Relaxed structures: In3Sb2As

The Sb and As atoms of In3Sb2As were arranged in different patterns on the sites that they share. All patterns used one cell of 12 atoms with 6 of these sites, and the atoms and the lattice relaxed.

In3Sb2As (C222), relaxed in PBE:
{"group": "C222", "cell": {"a": 6.488, "b": 19.427, "c": 6.498}, "sites": [["As", "4g", 0, 0.1678, 0], ["In", "4k", 0.25, 0.25, 0.2289], ["In", "8l", 0.2407, 0.0872, 0.7561], ["Sb", "2b", 0, 0.5, 0], ["Sb", "2d", 0, 0, 0.5], ["Sb", "4h", 0, 0.3305, 0.5]]}

In3Sb2As (C2221), relaxed in PBE:
{"group": "C222_1", "cell": {"a": 6.493, "b": 19.396, "c": 6.494}, "sites": [["As", "4b", 0, 0.0799, 0.75], ["In", "4a", 0.2343, 0, 0.5], ["In", "8c", 0.2401, 0.1629, 0.9821], ["Sb", "4b", 0, 0.2478, 0.25], ["Sb", "4b", 0, 0.4168, 0.75]]}
